Hexagonal Hf4GeC2P from first principles

The starting structure is a calculated one from the Open Quantum Materials Database.

How was it computed?
We optimised the atoms and lattice with plane-wave r2SCAN in our DFT code, keeping the symmetry. For comparison we relaxed it with PBEsol (our DFT code).

Computing times, on virtual CPUs of a shared AMD EPYC server
Method | k-points | One run
r2SCAN (our DFT code) | 14×14×3 | 96 s on 1 CPU
PBEsol (our DFT code) | 14×14×3 | 60 s on 1 CPU
LAK (VASP) | 14×14×3 | not given
r2SCAN-L (VASP) | 14×14×3 | not given
HSE06 (our DFT code) | 11×11×3 | 53 s on 8 CPUs
HISS (our DFT code) | 11×11×3 | 56 s on 8 CPUs
One run is the wall time to compute the 8-atom cell from scratch, at fixed geometry with those k-points, plus any analysis of its bands, orbitals and charges, which differs between methods.

The formation energy's elemental references include diamond-cubic C and orthorhombic P. The resistivity is only the part that phonons cause in a perfect, ordered crystal, by the Boltzmann equation with harmonic phonons and no thermal expansion. In tests, half of 74 compounds measured 1.1 to 2 times r2SCAN's value, or 1.2 to 2.1 times PBEsol's, in part from their defects. A quarter measured more, carbides often several times as much, and a few about a third less than was computed. Spin-orbit coupling is left out, and can matter with Hf: in tests with Ta, W, Re, Ir and Pt, leaving it out put the resistivity 4 to 36% low. The mean over directions is the inverse of the mean conductivity, and is near a polycrystal's value.

Where are the atoms?
The crystal is hexagonal (P-6m2). Its primitive cell in POSCAR format:
Hf4GeC2P
1.0
3.3617 0 0
-1.6808 2.9113 0
0 0 12.6804
C P Ge Hf
2 1 1 4
Direct
0.6667 0.3333 0.2609
0.6667 0.3333 0.7391
0.3333 0.6667 0.5
0 0 0
0 0 0.3614
0 0 0.6386
0.3333 0.6667 0.1645
0.3333 0.6667 0.8355

What is known of its stability?
At 0 K, r2SCAN finds no imaginary vibration in a supercell of 256 atoms.

What does the calculation predict?
Formation energy (eV/atom): r2SCAN gives −1.089, PBEsol gives −1.035
Volume per atom (Å³): r2SCAN gives 15.51, PBEsol gives 15.17
Resistivity from phonons at 300 K (mean over directions), in μΩ cm: r2SCAN gives 29.1, PBEsol gives 25.8
Bulk modulus (GPa): PBEsol gives 176

It has no band gap in r2SCAN, and the states at the Fermi level are mainly Hf d. It has none in HSE06 or HISS either.